Relaxed structures: InGa2Sb3

Films of InGa2Sb3 with (11-20) faces were cut to different thicknesses. Each has the bulk's composition, and bare surfaces. Indices refer to the conventional cell of the ordered crystal (P3m1). On the cubic axes of the simpler crystal in which Ga and In aren't told apart, (11-20) is of the type {110}. The in-plane lattice was held at the bulk's, and all atoms relaxed.

The (11-20) surface of InGa2Sb3 (P3m1), 4.4 Å film, relaxed in PBEsol (VASP):
12
Lattice="10.8487 0 0 0 7.6543 0 0 0 15.2096" pbc="T T F"
Sb 4.795 1.108 6.061
Sb 8.253 3.658 6.277
Sb 0.939 6.12 6.26
Ga 7.116 1.481 7.26
Ga 10.641 3.999 7.35
In 3.514 6.596 7.317
Ga 10.641 0.172 7.86
In 3.514 2.769 7.893
Ga 7.116 5.308 7.95
Sb 0.939 2.293 8.95
Sb 8.253 7.486 8.932
Sb 4.795 4.936 9.148

The (11-20) surface of InGa2Sb3 (P3m1), 6.6 Å film, relaxed in PBEsol (VASP):
18
Lattice="10.8487 0 0 0 7.6543 0 0 0 17.4193" pbc="T T F"
Sb 4.642 1.376 6.097
Sb 8.129 3.832 6.307
Sb 0.721 6.384 6.299
In 3.48 6.596 6.86
Ga 7.118 1.475 6.978
Ga 10.661 4.01 7.023
Sb 0.971 2.308 8.71
In 3.849 2.257 8.71
Sb 4.797 4.928 8.71
Ga 7.482 4.855 8.71
Ga 0.085 7.396 8.71
Sb 8.239 7.454 8.71
Ga 7.118 1.475 10.442
Ga 10.661 4.01 10.396
In 3.48 6.596 10.559
Sb 8.129 3.832 11.112
Sb 0.721 6.384 11.12
Sb 4.642 1.376 11.322

The (11-20) surface of InGa2Sb3 (P3m1), 8.8 Å film, relaxed in PBEsol (VASP):
24
Lattice="10.8487 0 0 0 7.6543 0 0 0 19.6289" pbc="T T F"
Sb 4.692 1.329 5.985
Sb 8.103 3.837 6.314
Sb 0.718 6.387 6.297
In 3.448 6.67 6.968
Ga 7.093 1.505 7.072
Ga 10.595 4.074 7.137
In 3.744 2.387 8.446
Ga 7.374 4.973 8.619
Ga 0.044 7.51 8.621
Sb 0.913 2.394 8.79
Sb 4.721 4.997 8.802
Sb 8.222 7.516 8.804
Sb 4.721 1.17 10.827
Sb 8.222 3.689 10.825
Sb 0.913 6.222 10.839
Ga 7.374 1.146 11.01
Ga 0.044 3.682 11.008
In 3.744 6.215 11.183
Ga 10.595 0.246 12.492
Ga 7.093 5.333 12.557
In 3.448 2.843 12.661
Sb 8.103 0.01 13.315
Sb 0.718 2.56 13.332
Sb 4.692 5.157 13.644
